Relaxed structures: Sr3Zn6Al3SiGe2

In Sr3Zn6Al3SiGe2, every Sr atom was replaced by Ba or Eu. Each began in the structure of Sr3Zn6Al3SiGe2, and the atoms and the lattice relaxed within its symmetry.

Sr3Zn6Al3SiGe2 (C2), relaxed in PBEsol (VASP):
{"group": "C2", "cell": {"a": 5.932, "b": 11.036, "c": 9.357, "beta": 107.6}, "sites": [["Al", "2b", 0, 0.7494, 0.5], ["Al", "4c", 0.167, 0.2504, 0.8362], ["Ge", "4c", 0.1659, 0.8917, 0.3325], ["Si", "2a", 0, 0.3914, 0], ["Sr", "2a", 0, 0, 0], ["Sr", "4c", 0.1665, 0.5005, 0.3333], ["Zn", "2a", 0, 0.6157, 0], ["Zn", "2b", 0, 0.2494, 0.5], ["Zn", "4c", 0.1664, 0.1197, 0.3324], ["Zn", "4c", 0.1718, 0.7512, 0.8373]]}

Ba3Zn6Al3SiGe2 (C2), relaxed in r2SCAN (VASP):
{"group": "C2", "cell": {"a": 6.209, "b": 11.207, "c": 9.761, "beta": 107.17}, "sites": [["Al", "2b", 0, 0.7498, 0.5], ["Al", "4c", 0.1657, 0.2507, 0.8371], ["Ba", "2a", 0, 0.0012, 0], ["Ba", "4c", 0.1666, 0.5025, 0.3337], ["Ge", "4c", 0.1657, 0.8847, 0.3319], ["Si", "2a", 0, 0.3856, 0], ["Zn", "2a", 0, 0.6207, 0], ["Zn", "2b", 0, 0.2489, 0.5], ["Zn", "4c", 0.1663, 0.1249, 0.3324], ["Zn", "4c", 0.174, 0.7504, 0.8386]]}
